Computed properties of Sc4InAl3N8 (C2/m)

The starting structure is that of ScN (Fm-3m), with 1/8 of the Sc replaced by In and 3/8 of the Sc replaced by Al in one ordered arrangement.

How was it computed?
PBE: plane-wave DFT, gave the structure
HSE06: hybrid DFT, at the PBE geometry
PET-OMat-S: machine-learned potential, relaxed for itself

Where are the atoms?
The crystal is monoclinic (C2/m). Its primitive cell in fractional coordinates:
a, b, c = 3.078, 7.012, 8.202 Å; α, β, γ = 84.84°, 100.82°, 102.68°
N 0.4287 0.072 0.7854
N 0.3193 0.1868 0.4518
N 0.1914 0.3171 0.0657
N 0.0537 0.4369 0.6705
N 0.9463 0.5631 0.3295
N 0.8086 0.6829 0.9343
N 0.6807 0.8132 0.5482
N 0.5713 0.928 0.2146
Al 0.1226 0.8637 0.3815
Al 0.8774 0.1363 0.6185
Al 0.5 0.5 0.5
Sc 0.3783 0.6234 0.1332
Sc 0.2463 0.7565 0.7361
Sc 0.7537 0.2435 0.2639
Sc 0.6217 0.3766 0.8668
In 0 0 0

What is known of its stability?
At 0 K, PBE finds no imaginary vibration at the zone centre.

What does the calculation predict?
Property | Method and value
Band gap (eV) | PBE gives 1.07, HSE06 gives 2.17
Formation energy (eV/atom) | PBE gives −1.258, PET-OMat-S gives −1.337
Volume per atom (Å³) | PBE gives 10.59, PET-OMat-S gives 10.59
Mean static permittivity | PBE gives 55.6
Bulk modulus (GPa) | PBE gives 200, PET-OMat-S gives 199
Harmonic-mean electron mass (m_e) | PBE gives 0.480

In PBE the gap is indirect; the valence edge is mainly N p; the conduction edge is mainly Sc d.

Computing times, on virtual CPUs of a shared Intel Xeon (Granite Rapids) server
Method | k-points | One run
PBE | 9×9×9 | 5 min on 2 CPUs
r2SCAN | 9×9×9 | 3.4 min on 2 CPUs
HSE06 | 5×5×5 | 5 min on 4 CPUs
PET-OMat-S | n/a | under 1 s on 1 CPU
One run is the wall time to compute the 16-atom cell from scratch, at fixed geometry with those k-points, plus any analysis of its bands, orbitals and charges, which differs between methods.